Relaxed structures from a DFT study of Ti on Al's site in Y3Al5O12 (Ia-3d)

They can include metastable forms and reference structures, such as a clean host or a free molecule. Learned potentials proposed many of the starting structures, and made any amorphous part.

A periodic cell (Al19O48TiY12, charge +1), relaxed in r2SCAN:
80
Lattice="6.0052 6.0052 -6.0052 6.0052 6.0052 6.0052 6.0052 -6.0052 -6.0052" pbc="T T T"
O 11.633 0.612 -10.195
Al 10.493 -0.009 -8.971
O 13.228 2.394 -8.64
O 9.372 1.218 -8.396
Al 12.011 2.996 -7.507
O 8.397 3.38 -7.224
O 7.79 -0.372 -6.614
O 6.618 -4.189 -6.386
O 11.405 1.782 -6.38
O 12.618 4.214 -6.378
Al 9.002 -1.5 -6.008
Al 6.007 0 -6.007
Y 9.006 1.5 -6.012
Al 9.047 4.487 -6.016
Y 14.963 4.487 -6.015
Ti 6.005 6.004 -6.004
O 6.616 1.78 -5.642
O 10.22 -0.37 -5.401
O 7.823 5.626 -5.395
O 13.791 6.371 -5.399
O 8.402 -2.633 -4.791
O 14.409 2.63 -4.794
O 9.622 3.366 -4.79
Y 6.014 -2.953 -4.488
Al 6.017 2.965 -4.49
Y 12.007 2.999 -4.509
O 6.38 -0.606 -4.217
O 12.377 0.608 -4.227
O 11.639 5.399 -4.225
O 8.636 1.214 -3.611
O 15.392 4.788 -3.616
O 9.379 7.221 -3.612
O 4.79 2.39 -3.368
O 7.223 3.615 -3.382
O 13.225 8.403 -3.377
Y 10.493 -0.007 -3.054
Al 3.004 -3.002 -3.005
Y 4.509 0.005 -3
Al 7.507 0.001 -2.998
Al 3.004 3.002 -3.005
Al 9.009 3.003 -3.004
Y 7.524 6.014 -2.954
Al 10.513 6.005 -3.011
Y 13.511 6.001 -3.009
O 4.793 -2.396 -2.632
O 10.795 2.392 -2.627
O 13.228 3.616 -2.642
O 8.64 -1.216 -2.397
O 2.626 1.217 -2.393
O 9.382 4.792 -2.399
O 6.38 0.608 -1.784
O 5.64 5.397 -1.781
O 11.641 6.612 -1.792
Y 6.012 3.006 -1.5
Al 12.003 3.039 -1.519
Y 12.005 8.96 -1.519
O 8.396 2.64 -1.219
O 3.61 3.375 -1.216
O 9.617 8.638 -1.217
O 4.227 -0.365 -0.609
O 10.194 0.379 -0.614
O 7.797 6.377 -0.609
O 11.405 4.226 -0.368
Al 6.007 0 -0.002
Y 3.053 1.518 0.005
Al 8.972 1.518 0.008
Y 9.013 4.507 0.004
Al 6.006 6.006 -0.001
Al 9.017 7.505 -0.001
O 5.4 1.791 0.369
O 6.612 4.224 0.371
O 11.399 10.193 0.378
O 10.23 6.377 0.606
O 9.622 2.625 1.215
Al 6.007 3.01 1.497
O 8.646 4.788 2.388
O 4.791 3.611 2.631
Al 3.005 3.003 3.001
Al 7.524 6.015 2.964
O 6.385 5.394 4.187

A periodic cell (Al19O48TiY12, charge -1, atomic moments summing to 1.7 μB), relaxed in r2SCAN:
80
Lattice="6.0052 6.0052 -6.0052 6.0052 6.0052 6.0052 6.0052 -6.0052 -6.0052" pbc="T T T"
O 11.632 0.676 -10.113
Al 10.499 0.003 -8.96
O 13.227 2.402 -8.645
O 9.36 1.219 -8.381
Al 12.014 3.004 -7.516
O 8.429 3.384 -7.215
O 7.788 -0.39 -6.614
O 6.716 -4.088 -6.393
O 11.41 1.782 -6.398
O 12.604 4.218 -6.382
Al 9.008 -1.507 -6.005
Al 6.01 0.003 -6.01
Al 12.01 0.003 -6.006
Y 8.998 1.494 -6.004
Al 9.053 4.493 -5.996
Y 15.055 4.516 -6.043
Al 12.015 6.003 -6.004
O 6.652 1.754 -5.628
O 10.222 -0.371 -5.411
O 13.777 6.379 -5.37
O 7.898 5.619 -5.311
O 8.412 -2.631 -4.788
O 14.42 2.637 -4.791
O 9.636 3.347 -4.79
Y 6.01 -3.017 -4.522
Al 6.012 2.911 -4.465
Y 12.02 3 -4.512
O 12.386 0.639 -4.255
O 6.373 -0.601 -4.216
O 11.623 5.404 -4.225
O 8.646 1.213 -3.595
O 15.389 4.796 -3.576
O 9.377 7.225 -3.606
O 7.22 3.581 -3.367
O 13.229 8.414 -3.367
O 4.801 2.347 -3.318
Al 2.999 -2.997 -2.999
Y 4.517 -0.005 -2.991
Al 7.515 -0.005 -3.004
Y 10.52 -0.043 -2.992
Al 3.009 3.009 -3.008
Al 9.015 2.999 -3
Y 7.506 6.01 -3.004
Al 10.505 6.012 -3.005
Y 13.505 6.014 -3.011
O 13.229 3.636 -2.66
O 4.793 -2.401 -2.641
O 10.804 2.426 -2.63
O 8.619 -1.238 -2.423
O 2.64 1.218 -2.424
O 9.375 4.795 -2.404
O 6.397 0.601 -1.78
O 5.642 5.38 -1.767
O 11.638 6.604 -1.79
Y 6.005 3.015 -1.484
Al 12.02 3.054 -1.517
Y 11.971 9.054 -1.482
O 8.365 2.68 -1.208
O 3.607 3.369 -1.213
O 9.587 8.617 -1.241
O 10.086 0.455 -0.709
O 4.232 -0.365 -0.627
O 7.799 6.374 -0.603
O 11.381 4.24 -0.371
Y 2.987 1.495 -0.001
Al 8.933 1.537 0.004
Y 9.024 4.523 -0.003
Al 9.01 7.516 -0.003
Ti 11.966 11.96 -0.047
O 5.412 1.79 0.367
O 6.611 4.227 0.39
O 11.281 10.046 0.462
O 10.234 6.399 0.604
O 9.594 2.638 1.213
Al 6.009 3.001 1.509
O 8.682 4.799 2.354
O 4.773 3.587 2.61
Al 7.544 6.021 2.914
Al 2.999 2.997 2.994
O 6.451 5.326 4.064

A periodic cell (Al19O48TiY12, atomic moments summing to 0.9 μB), relaxed in r2SCAN:
80
Lattice="6.0052 6.0052 -6.0052 6.0052 6.0052 6.0052 6.0052 -6.0052 -6.0052" pbc="T T T"
O 11.639 0.694 -10.106
Al 10.499 0.008 -8.963
O 13.241 2.411 -8.638
O 9.353 1.216 -8.384
Al 12.016 2.999 -7.515
O 8.417 3.38 -7.221
O 7.789 -0.38 -6.616
O 6.66 -4.153 -6.396
O 11.408 1.782 -6.393
O 12.618 4.212 -6.378
Al 9.007 -1.505 -6.013
Y 9.003 1.494 -6.012
Al 9.063 4.49 -6.009
Y 14.979 4.502 -6.031
O 6.623 1.777 -5.649
O 10.223 -0.371 -5.413
O 13.778 6.374 -5.386
O 7.918 5.63 -5.318
O 8.407 -2.638 -4.8
O 14.416 2.638 -4.797
O 9.642 3.347 -4.797
Y 6.015 -2.981 -4.5
Al 6.01 2.96 -4.497
Y 12.012 2.991 -4.51
O 6.374 -0.598 -4.223
O 12.384 0.626 -4.243
O 11.631 5.398 -4.229
O 8.64 1.217 -3.617
O 15.395 4.798 -3.608
O 9.389 7.229 -3.6
O 4.793 2.38 -3.363
O 7.221 3.599 -3.387
O 13.228 8.405 -3.381
Y 4.509 0.002 -3.005
Al 7.513 0.001 -3.011
Y 10.507 -0.015 -3.029
Al 9.012 3.001 -3.01
Y 7.52 6.017 -2.989
Al 10.508 6.002 -3.01
Y 13.507 6.002 -3.014
O 13.231 3.624 -2.655
O 4.796 -2.403 -2.642
O 10.803 2.402 -2.632
O 8.633 -1.226 -2.423
O 2.627 1.207 -2.411
O 9.383 4.785 -2.404
O 6.39 0.604 -1.79
O 5.641 5.379 -1.775
O 11.646 6.602 -1.798
Y 6.01 3.013 -1.506
Al 12.013 3.044 -1.522
Y 12.008 8.984 -1.526
O 8.38 2.655 -1.223
O 3.607 3.369 -1.222
O 9.615 8.644 -1.223
O 10.105 0.372 -0.702
O 4.246 -0.372 -0.634
O 7.801 6.377 -0.607
O 11.399 4.227 -0.371
Al 6.008 -0.001 -0.007
Y 3.046 1.501 0.009
Al 8.96 1.512 -0.012
Y 9.019 4.51 -0.01
Al 6.01 6.005 -0.007
Al 12.013 6.005 -0.008
Al 9.016 7.512 -0.008
O 5.406 1.791 0.358
O 6.615 4.223 0.374
O 11.365 10.156 0.375
O 10.232 6.385 0.595
O 9.606 2.622 1.201
Al 6.006 3.005 1.495
O 8.67 4.786 2.362
O 4.78 3.593 2.615
Al 7.527 5.995 2.943
Al 3.006 3.001 2.994
Al 9.011 3.001 2.995
Al 9.012 9.007 2.996
O 6.386 5.308 4.086
Ti 6.009 6.004 5.997

A periodic cell (Al19O48TiY12, charge +1), relaxed in r2SCAN:
80
Lattice="6.0052 6.0052 -6.0052 6.0052 6.0052 6.0052 6.0052 -6.0052 -6.0052" pbc="T T T"
O 11.636 0.615 -10.222
Al 10.511 -0.001 -9.009
Al 9.011 3.001 -9.001
O 13.221 2.403 -8.651
O 9.387 1.215 -8.395
Al 12.007 3.004 -7.512
O 8.408 3.375 -7.216
O 7.796 -0.36 -6.607
O 6.606 -4.213 -6.378
O 11.41 1.779 -6.385
O 12.615 4.214 -6.375
Al 9.012 -1.497 -6.006
Al 6.026 -0.007 -5.958
Y 9.015 1.506 -5.999
Al 9.008 4.509 -6
Y 15.024 4.5 -6.013
O 6.609 1.79 -5.636
O 10.227 -0.368 -5.399
O 7.795 5.648 -5.39
O 13.8 6.365 -5.405
O 8.405 -2.633 -4.795
O 14.413 2.631 -4.796
O 9.615 3.386 -4.777
Y 5.995 -2.993 -4.514
Y 12.035 2.946 -4.515
Al 6.002 3.002 -4.501
O 6.375 -0.611 -4.208
O 12.384 0.602 -4.221
O 11.686 5.379 -4.24
O 8.639 1.203 -3.617
O 15.392 4.791 -3.618
O 9.332 7.24 -3.633
O 4.787 2.396 -3.372
O 7.219 3.603 -3.364
O 13.222 8.392 -3.361
Al 8.988 -2.955 -2.998
Y 4.498 0.001 -3.003
Al 7.507 0 -3.003
Y 10.514 0 -3.002
Al 8.988 2.952 -3.01
Y 7.443 6.004 -3
Ti 10.507 6.005 -3.005
Y 13.582 6.004 -3.003
O 4.787 -2.396 -2.636
O 10.793 2.405 -2.639
O 13.224 3.618 -2.644
O 8.638 -1.206 -2.391
O 2.63 1.218 -2.402
O 9.334 4.766 -2.376
O 6.375 0.613 -1.799
O 5.63 5.392 -1.79
O 11.685 6.631 -1.77
Y 5.998 2.998 -1.5
Al 12.011 3.008 -1.506
Y 12.033 9.066 -1.486
O 8.406 2.632 -1.212
O 3.605 3.381 -1.224
O 9.614 8.626 -1.231
O 4.221 -0.364 -0.599
O 10.228 0.369 -0.607
O 7.796 6.364 -0.615
O 11.403 4.233 -0.385
Y 2.981 1.513 -0.059
Al 6.025 0.006 -0.049
Al 12.008 0.007 0.001
Al 9.012 1.496 -0.001
Al 6.003 5.998 -0.002
Al 9.009 7.503 -0.007
Y 8.985 4.492 0.056
O 5.4 1.774 0.38
O 6.605 4.212 0.372
O 11.41 10.233 0.38
O 10.227 6.369 0.596
O 9.609 2.623 1.224
Al 6.005 2.997 1.506
O 8.635 4.787 2.4
O 4.787 3.6 2.64
Al 7.507 6.005 3.002
Al 9.012 9.009 2.995
O 6.379 5.403 4.219

A periodic cell (Al19O48TiY12, charge -1, atomic moments summing to 1.6 μB), relaxed in r2SCAN:
80
Lattice="6.0052 6.0052 -6.0052 6.0052 6.0052 6.0052 6.0052 -6.0052 -6.0052" pbc="T T T"
O 11.626 0.593 -10.238
Al 10.51 0 -9.009
O 13.196 2.423 -8.638
O 9.392 1.228 -8.416
Al 11.987 3.003 -7.517
O 8.417 3.369 -7.227
O 7.825 -0.37 -6.585
O 6.596 -4.222 -6.371
O 11.39 1.805 -6.366
O 12.652 4.207 -6.436
Al 9.033 -1.493 -6.006
Al 6.042 0.018 -5.984
Al 12.008 0.015 -6.002
Y 9.005 1.502 -6.013
Al 9.011 4.502 -6.008
Y 15.006 4.506 -5.999
O 6.647 1.798 -5.577
O 10.237 -0.359 -5.39
O 7.776 5.609 -5.425
O 13.829 6.375 -5.427
O 8.368 -2.573 -4.801
O 14.423 2.636 -4.786
O 9.599 3.388 -4.77
Y 6.012 -3.01 -4.497
Al 5.982 3.003 -4.496
Y 12.029 3.038 -4.509
O 11.809 5.302 -4.302
O 6.37 -0.599 -4.212
O 12.383 0.609 -4.214
O 9.209 7.303 -3.708
O 8.645 1.207 -3.604
O 15.398 4.777 -3.597
O 4.777 2.385 -3.363
O 7.189 3.582 -3.373
O 13.243 8.426 -3.401
Al 8.973 -2.98 -3.022
Y 4.492 -0.001 -3.002
Al 7.507 -0.001 -3.003
Y 10.524 0 -3.005
Al 3.006 2.998 -2.989
Al 8.972 2.98 -2.985
Y 7.495 6.007 -3.004
Ti 10.51 6.005 -3.004
Y 13.522 6.006 -3.005
O 4.776 -2.385 -2.643
O 10.787 2.403 -2.628
O 13.243 3.584 -2.607
O 8.647 -1.207 -2.403
O 2.631 1.21 -2.396
O 9.209 4.707 -2.299
O 6.37 0.6 -1.795
O 5.621 5.411 -1.775
O 11.81 6.708 -1.704
Y 6.011 3.009 -1.502
Al 12.008 3.001 -1.501
Y 12.031 8.971 -1.504
O 8.368 2.572 -1.206
O 3.623 3.362 -1.199
O 9.6 8.623 -1.236
O 4.227 -0.376 -0.601
O 10.237 0.36 -0.618
O 7.776 6.401 -0.583
O 11.419 4.237 -0.383
Al 6.041 -0.019 -0.023
Y 2.986 1.502 0.035
Al 9.032 1.492 -0.001
Y 8.989 4.502 -0.036
Al 9.011 7.508 0.001
Al 12.008 11.995 -0.006
O 5.414 1.767 0.383
O 6.596 4.223 0.365
O 11.39 10.205 0.358
O 10.233 6.381 0.6
O 9.629 2.643 1.197
Al 6.003 3.004 1.498
O 8.637 4.795 2.394
O 4.781 3.603 2.626
Al 9.011 3.007 2.987
Al 7.507 6.005 3.002
O 6.378 5.397 4.212

A periodic cell (Al19O48TiY12, charge -3), relaxed in r2SCAN:
80
Lattice="6.0052 6.0052 -6.0052 6.0052 6.0052 6.0052 6.0052 -6.0052 -6.0052" pbc="T T T"
O 11.613 0.586 -10.241
Al 10.509 0 -9.009
O 13.225 2.433 -8.609
O 9.404 1.232 -8.42
Al 11.996 3.004 -7.513
O 8.428 3.386 -7.237
O 7.794 -0.398 -6.578
O 6.588 -4.234 -6.394
O 11.403 1.803 -6.378
O 12.64 4.226 -6.442
Y 8.977 1.491 -6.051
Al 9.026 -1.491 -6.004
Al 6.027 -0.002 -5.965
Al 12.009 0.023 -6.005
Al 9.02 4.502 -6.01
Y 14.981 4.506 -5.961
O 6.634 1.78 -5.571
O 10.233 -0.36 -5.401
O 7.78 5.594 -5.434
O 13.801 6.4 -5.435
O 8.38 -2.562 -4.782
O 14.433 2.619 -4.774
O 9.599 3.379 -4.782
Y 6.038 -3.048 -4.505
Al 5.988 3.001 -4.501
Y 12.044 3.048 -4.506
O 11.701 5.304 -4.337
O 6.373 -0.604 -4.201
O 12.389 0.597 -4.214
O 9.31 7.338 -3.706
O 8.641 1.199 -3.61
O 15.408 4.774 -3.592
O 4.785 2.401 -3.363
O 7.217 3.57 -3.404
O 13.241 8.437 -3.418
Al 8.987 -2.96 -3.003
Y 4.497 -0.001 -3.006
Al 7.508 0 -3.003
Y 10.52 -0.002 -3.006
Al 3.006 3.003 -2.98
Al 8.986 2.964 -3.004
Y 7.536 6.003 -3.002
Ti 10.509 6.005 -3.003
Y 13.476 6.006 -3.001
O 4.784 -2.4 -2.641
O 10.787 2.386 -2.622
O 13.24 3.573 -2.591
O 8.643 -1.196 -2.395
O 2.636 1.211 -2.407
O 9.312 4.673 -2.298
O 6.372 0.605 -1.805
O 5.608 5.418 -1.771
O 11.701 6.708 -1.669
Al 11.998 3.001 -1.5
Y 6.039 3.051 -1.498
Y 12.046 8.963 -1.504
O 8.379 2.562 -1.225
O 3.61 3.376 -1.2
O 9.599 8.631 -1.226
O 4.225 -0.377 -0.62
O 10.232 0.358 -0.605
O 7.779 6.419 -0.573
O 11.418 4.229 -0.379
Al 6.027 0.001 -0.041
Y 2.963 1.507 0.047
Al 9.025 1.491 -0.003
Y 8.972 4.501 -0.048
Al 9.02 7.51 0.004
Al 12.009 11.987 -0.002
O 5.412 1.776 0.377
O 6.591 4.236 0.387
O 11.401 10.207 0.368
O 10.23 6.384 0.619
O 9.615 2.627 1.198
Al 5.994 3.005 1.495
O 8.64 4.793 2.405
O 4.783 3.616 2.619
Al 9.011 3.002 2.979
Al 7.511 6.005 3.002
O 6.383 5.409 4.213

A periodic cell (Al19O48TiY12, charge -2, atomic moments summing to 1 μB), relaxed in r2SCAN:
80
Lattice="6.0052 6.0052 -6.0052 6.0052 6.0052 6.0052 6.0052 -6.0052 -6.0052" pbc="T T T"
O 11.62 0.591 -10.239
Al 10.509 0 -9.009
O 13.198 2.427 -8.633
O 9.395 1.229 -8.416
Al 11.99 3.004 -7.515
O 8.421 3.381 -7.229
O 7.822 -0.372 -6.583
O 6.594 -4.224 -6.385
O 11.395 1.801 -6.373
O 12.647 4.211 -6.436
Al 9.03 -1.493 -6.007
Al 6.04 0.016 -5.981
Al 12.009 0.014 -6.001
Y 9 1.513 -6.007
Al 9.014 4.504 -6.004
Y 15.004 4.493 -6.005
O 6.642 1.795 -5.576
O 10.238 -0.362 -5.399
O 7.773 5.605 -5.431
O 13.827 6.375 -5.429
O 8.373 -2.566 -4.797
O 14.426 2.624 -4.783
O 9.6 3.396 -4.765
Y 6.018 -3.008 -4.51
Al 5.985 3.002 -4.498
Y 12.026 3.043 -4.505
O 11.793 5.306 -4.31
O 6.379 -0.598 -4.216
O 12.387 0.602 -4.214
O 9.224 7.313 -3.706
O 8.635 1.211 -3.605
O 15.401 4.776 -3.597
O 4.778 2.394 -3.366
O 7.192 3.579 -3.378
O 13.246 8.431 -3.405
Al 8.974 -2.977 -3.02
Y 4.514 -0.001 -3.004
Al 7.507 0 -3.003
Y 10.506 0 -3.005
Al 3.006 2.998 -2.99
Al 8.973 2.977 -2.987
Y 7.511 6.006 -3.003
Ti 10.508 6.005 -3.003
Y 13.505 6.006 -3.004
O 4.777 -2.393 -2.64
O 10.784 2.399 -2.62
O 13.246 3.58 -2.603
O 8.636 -1.21 -2.402
O 2.634 1.21 -2.401
O 9.224 4.697 -2.301
O 6.379 0.599 -1.792
O 5.615 5.413 -1.774
O 11.793 6.704 -1.696
Y 6.019 3.008 -1.492
Al 12.005 3.006 -1.503
Y 12.027 8.966 -1.506
O 8.373 2.566 -1.21
O 3.618 3.371 -1.205
O 9.6 8.616 -1.242
O 4.229 -0.38 -0.605
O 10.238 0.362 -0.608
O 7.773 6.405 -0.577
O 11.419 4.241 -0.389
Al 6.04 -0.016 -0.026
Y 2.984 1.504 0.044
Al 9.029 1.492 0
Y 8.987 4.501 -0.044
Al 9.013 7.506 -0.003
Al 12.009 11.996 -0.006
O 5.413 1.763 0.388
O 6.594 4.225 0.378
O 11.394 10.209 0.365
O 10.235 6.386 0.604
O 9.623 2.634 1.202
Al 6 2.999 1.5
O 8.639 4.796 2.4
O 4.778 3.606 2.618
Al 9.011 3.007 2.988
Al 7.509 6.005 3.002
O 6.381 5.403 4.212

A periodic cell (Al19O48TiY12, charge -2, atomic moments summing to 2.4 μB), relaxed in r2SCAN:
80
Lattice="6.0052 6.0052 -6.0052 6.0052 6.0052 6.0052 6.0052 -6.0052 -6.0052" pbc="T T T"
O 11.627 0.595 -10.233
Al 10.509 0 -9.009
O 13.194 2.423 -8.643
O 9.395 1.227 -8.419
Al 11.99 3.003 -7.518
O 8.42 3.381 -7.226
O 7.82 -0.372 -6.589
O 6.601 -4.218 -6.375
O 11.403 1.792 -6.384
O 12.646 4.208 -6.435
Al 9.027 -1.494 -6.01
Al 6.04 0.021 -5.984
Al 12.012 0.007 -6.002
Y 9.015 1.505 -5.992
Al 9.012 4.503 -6.004
Y 15.024 4.499 -6.022
O 6.641 1.797 -5.577
O 10.242 -0.377 -5.402
O 7.78 5.612 -5.42
O 13.826 6.376 -5.423
O 8.368 -2.576 -4.803
O 14.424 2.626 -4.786
O 9.593 3.398 -4.763
Y 6.008 -3.001 -4.513
Al 5.984 3.002 -4.494
Y 12.022 3.011 -4.505
O 11.795 5.296 -4.306
O 6.371 -0.598 -4.213
O 12.398 0.596 -4.222
O 9.218 7.316 -3.71
O 8.627 1.211 -3.598
O 15.399 4.779 -3.593
O 4.775 2.392 -3.366
O 7.189 3.581 -3.37
O 13.244 8.425 -3.404
Al 8.974 -2.974 -3.02
Y 4.492 0.001 -3.004
Al 7.502 0 -3.004
Y 10.517 0 -3.004
Al 3.002 2.999 -2.994
Al 8.973 2.973 -2.986
Y 7.51 6.005 -3.003
Ti 10.498 6.002 -3.002
Y 13.51 6.006 -3.002
O 4.776 -2.392 -2.641
O 10.784 2.41 -2.613
O 13.243 3.585 -2.604
O 8.627 -1.212 -2.409
O 2.63 1.215 -2.4
O 9.215 4.692 -2.296
O 6.372 0.598 -1.794
O 5.621 5.411 -1.779
O 11.792 6.716 -1.702
Y 6.008 3.002 -1.498
Al 12.008 3.006 -1.497
Y 12.024 9 -1.5
O 8.368 2.575 -1.203
O 3.618 3.366 -1.206
O 9.591 8.612 -1.244
O 4.23 -0.382 -0.601
O 10.242 0.376 -0.605
O 7.779 6.399 -0.586
O 11.421 4.245 -0.387
Al 6.041 -0.021 -0.023
Y 2.994 1.501 0.03
Al 9.028 1.494 0.003
Y 8.999 4.504 -0.031
Al 9.012 7.508 -0.003
Al 12.012 12.003 -0.005
O 5.417 1.762 0.383
O 6.601 4.218 0.367
O 11.403 10.218 0.377
O 10.234 6.388 0.599
O 9.623 2.638 1.205
Al 6.003 3 1.496
O 8.634 4.79 2.398
O 4.779 3.595 2.611
Al 9.007 3.007 2.993
Al 7.511 6.005 3.002
O 6.393 5.41 4.22

A periodic cell (Al19O48TiY12, atomic moments summing to 0.9 μB), relaxed in r2SCAN:
80
Lattice="6.0052 6.0052 -6.0052 6.0052 6.0052 6.0052 6.0052 -6.0052 -6.0052" pbc="T T T"
O 11.632 0.598 -10.236
Al 10.515 -0.002 -9.013
O 13.2 2.414 -8.65
O 9.399 1.223 -8.412
Al 11.995 3.006 -7.514
O 8.416 3.369 -7.225
O 7.824 -0.367 -6.596
O 6.606 -4.22 -6.379
O 11.399 1.794 -6.374
O 12.632 4.211 -6.401
Al 9.032 -1.5 -6.006
Al 6.04 0 -5.983
Al 12.012 0.005 -6.004
Y 9.015 1.503 -6.006
Al 9.012 4.503 -6.008
Y 15.024 4.5 -6.017
O 6.626 1.79 -5.618
O 10.238 -0.365 -5.394
O 7.782 5.62 -5.419
O 13.831 6.368 -5.422
O 8.394 -2.612 -4.8
O 14.421 2.635 -4.795
O 9.61 3.387 -4.776
Y 6.003 -3 -4.518
Al 5.989 2.996 -4.505
Y 12.03 2.999 -4.507
O 11.786 5.352 -4.258
O 6.376 -0.608 -4.215
O 12.385 0.61 -4.216
O 9.237 7.253 -3.668
O 8.644 1.207 -3.616
O 15.403 4.779 -3.609
O 4.783 2.384 -3.37
O 7.195 3.588 -3.371
O 13.242 8.415 -3.391
Al 8.979 -2.978 -3.011
Y 4.5 -0.001 -3.007
Al 7.51 -0.001 -3.007
Y 10.518 -0.001 -3.007
Al 3.008 2.996 -3.001
Al 8.979 2.975 -3.004
Y 7.467 6.002 -3.007
Ti 10.511 6.003 -3.007
Y 13.567 6.005 -3.005
O 4.784 -2.388 -2.644
O 10.789 2.412 -2.637
O 13.241 3.595 -2.625
O 8.643 -1.21 -2.402
O 2.636 1.209 -2.397
O 9.237 4.754 -2.346
O 6.376 0.604 -1.798
O 5.626 5.403 -1.783
O 11.785 6.656 -1.758
Y 6.005 2.997 -1.5
Al 12.013 3.004 -1.506
Y 12.032 9.006 -1.508
O 8.393 2.609 -1.214
O 3.621 3.366 -1.213
O 9.609 8.62 -1.24
O 4.232 -0.372 -0.596
O 10.239 0.362 -0.622
O 7.783 6.387 -0.594
O 11.414 4.235 -0.389
Al 6.042 -0.004 -0.029
Y 2.987 1.498 -0.008
Al 9.033 1.497 -0.009
Y 8.995 4.503 -0.002
Al 9.012 7.505 -0.006
O 5.408 1.768 0.379
O 6.606 4.217 0.364
O 11.4 10.213 0.359
O 10.236 6.375 0.586
O 9.627 2.636 1.204
Al 6.008 2.999 1.496
O 8.641 4.794 2.387
O 4.784 3.591 2.627
Al 9.014 3.007 2.992
Al 7.511 6.004 2.998
O 6.38 5.391 4.206
Al 6.007 5.997 5.994

A periodic cell (Al39O96TiY24, charge +1), relaxed in r2SCAN:
160
Lattice="0 0 -12.0104 0 12.0104 0 12.0104 0 0" pbc="T T T"
Y 3.061 1.52 -12.001
Al 8.969 1.519 -12
Y 9.001 4.512 -12.008
O 5.401 1.791 -11.641
O 6.613 4.22 -11.641
O 0.609 7.784 -11.644
O 11.394 10.19 -11.632
O 7.784 0.367 -11.402
O 4.218 5.636 -11.404
O 10.226 6.376 -11.405
O 1.821 11.632 -11.394
O 9.622 2.627 -10.795
O 2.395 3.373 -10.795
O 8.402 8.638 -10.799
O 3.616 9.371 -10.795
Al 6.008 3.01 -10.507
Y 0.009 3.062 -10.49
Al 0.01 8.969 -10.492
Y 6.003 8.995 -10.503
O 11.633 0.616 -10.189
O 0.369 5.402 -10.219
O 6.374 6.61 -10.222
O 5.634 11.405 -10.226
O 3.372 1.215 -9.615
O 8.641 4.789 -9.614
O 2.63 7.223 -9.613
O 9.383 10.796 -9.622
O 7.223 2.397 -9.381
O 4.789 3.607 -9.378
O 10.794 8.395 -9.371
O 1.215 9.622 -9.383
Al 4.508 0.001 -9.009
Al 3.007 3.008 -9.003
Al 9.005 3.005 -9.006
Al 1.503 6.008 -9.001
Y 4.505 6.006 -9.001
Al 7.505 6.003 -9.007
Y 10.503 6.008 -8.995
Al 3.004 9.006 -9.005
Al 9.005 9.006 -9.005
Y 7.498 12.007 -9.001
Al 10.492 12 -8.969
Y 1.52 0.009 -8.949
O 1.215 2.395 -8.638
O 10.799 3.608 -8.638
O 4.789 8.405 -8.636
O 7.221 9.614 -8.641
O 9.371 1.216 -8.395
O 2.632 4.79 -8.403
O 8.637 7.221 -8.404
O 3.372 10.799 -8.403
O 5.635 0.606 -7.793
O 6.374 5.399 -7.793
O 0.369 6.613 -7.791
O 11.644 11.401 -7.784
Al 0.001 3.002 -7.502
Y 6.006 3.008 -7.505
Y 0.002 9.001 -7.498
Al 6.007 9.008 -7.505
O 3.607 2.632 -7.221
O 8.404 3.374 -7.221
O 2.396 8.641 -7.221
O 9.614 9.381 -7.223
O 1.791 0.369 -6.609
O 10.223 5.636 -6.609
O 4.217 6.375 -6.611
O 7.791 11.641 -6.612
O 11.405 1.784 -6.376
O 0.606 4.217 -6.375
O 6.612 7.793 -6.375
O 5.4 10.223 -6.374
Al 0 0 -6.005
Al 6.005 0 -6.005
Al 3.009 1.504 -6.002
Y 8.995 1.507 -6.007
Y 3.008 4.505 -6.004
Al 9.007 4.505 -6.003
Al 0 6.005 -6.005
Al 6.005 6.005 -6.005
Al 3.002 7.505 -6.007
Y 9.002 7.506 -6.006
Y 3.015 10.503 -6.003
Al 9.001 10.507 -6.008
O 6.61 1.788 -5.636
O 5.398 4.217 -5.635
O 11.404 7.793 -5.635
O 0.605 10.227 -5.634
O 4.219 0.369 -5.397
O 7.792 5.635 -5.399
O 1.787 6.374 -5.401
O 10.219 11.641 -5.401
O 2.396 2.63 -4.787
O 9.614 3.37 -4.789
O 3.605 8.636 -4.789
O 8.403 9.378 -4.789
Al 6.002 3.002 -4.505
Y 12.007 3.01 -4.512
Al -0.001 9.009 -4.508
Y 6.004 9.002 -4.505
O 0.366 0.609 -4.226
O 11.641 5.397 -4.219
O 5.636 6.612 -4.217
O 6.375 11.404 -4.217
O 8.638 1.211 -3.607
O 3.374 4.79 -3.606
O 9.377 7.221 -3.607
O 2.639 10.795 -3.615
O 4.788 2.396 -3.369
O 7.221 3.605 -3.374
O 1.211 8.403 -3.372
O 10.795 9.615 -3.372
Y 10.49 12.001 -3.061
Al 1.518 0.011 -3.041
Y 4.512 0.003 -3.009
Al 7.502 -0.001 -3.001
Al 3.005 3.005 -3.005
Al 9.006 3.005 -3.005
Y 1.507 6.003 -3.015
Al 4.505 6.008 -3.002
Y 7.505 6.004 -3.009
Al 10.507 6.002 -3.009
Al 3.005 9.005 -3.004
Al 9.003 9.003 -3.007
O 10.795 2.389 -2.627
O 1.216 3.615 -2.639
O 7.221 8.403 -2.632
O 4.787 9.614 -2.63
O 2.627 1.215 -2.388
O 9.38 4.787 -2.397
O 3.369 7.221 -2.396
O 8.638 10.795 -2.395
O 6.376 0.606 -1.784
O 5.637 5.4 -1.787
O 11.641 6.609 -1.791
O 0.377 11.394 -1.821
Y 6.007 3.015 -1.507
Al 12 3.041 -1.518
Y 12.001 8.949 -1.52
Al 6.002 9.001 -1.503
O 8.394 2.639 -1.215
O 3.608 3.372 -1.211
O 9.615 8.638 -1.215
O 2.388 9.383 -1.215
O 10.189 0.378 -0.616
O 1.784 5.634 -0.605
O 7.793 6.375 -0.606
O 4.226 11.644 -0.608
O 0.616 1.821 -0.378
O 11.401 4.226 -0.366
O 5.397 7.791 -0.369
O 6.609 10.219 -0.369
Ti 0 0 0
Al 6.005 0 0
Al 3.002 4.509 0.001
Al 0 6.005 0
Al 6.005 6.005 0
Y 3.01 7.498 -0.003
Al 9.009 7.502 -0.001
Al 3.041 10.492 -0.01
Y 8.949 10.49 -0.01
